Crystal record: In2Si3O9 (P63/mcm)

In2Si3O9 was derived from La2Si3O9 (P63/m) by replacing La by In.

VASP relaxed the cell in LDA, with PBE PAW potentials (O, Si, In_d), a 520 eV cutoff, Gaussian smearing of 0.02 eV, at least 30 steps in each loop of a response to a field. That geometry also served for the hybrid HSE06@PBE (GPAW). A copy was also relaxed with the machine-learned potential MACE-MPA-0.

Computing times, on virtual CPUs of a shared server
Method | k-points | One run
LDA (VASP) | 4×4×2 | not given
HSE06@PBE (GPAW) | 2×2×1 | 2.7 min on 6 CPUs
MACE-MPA-0 | n/a | 1.4 s on 1 CPU
One run is the wall time to compute the 28-atom cell from scratch, at fixed geometry with those k-points, plus any analysis of its bands, orbitals and charges, which differs between methods.

Hexagonal, P63/mcm (No. 193), with a = 6.230 Å, c = 10.081 Å
O 6g (0, 0.2425, 3/4), 12k (0, 0.4031, 0.1104)
Si 6g (0, 0.2721, 1/4)
In 4d (1/3, 2/3, 0)

In has 6 O at 2.20 Å; Si has 4 O at 1.61 to 1.63 Å.

At 0 K, MACE-MPA-0 finds no imaginary vibration at the zone centre.

Property | Method and value
Band gap (eV) | LDA gives 2.35, HSE06@PBE gives 4.21
Formation energy (eV/atom) | LDA gives −2.647, MACE-MPA-0 gives −2.447
Volume per atom (Å³) | LDA gives 12.10, MACE-MPA-0 gives 12.82
Bulk modulus (GPa) | MACE-MPA-0 gives 132
Harmonic-mean electron mass (m_e) | LDA gives 0.382

In LDA the gap is direct; the valence edge is mainly O p; the conduction edge is mainly In s and O s.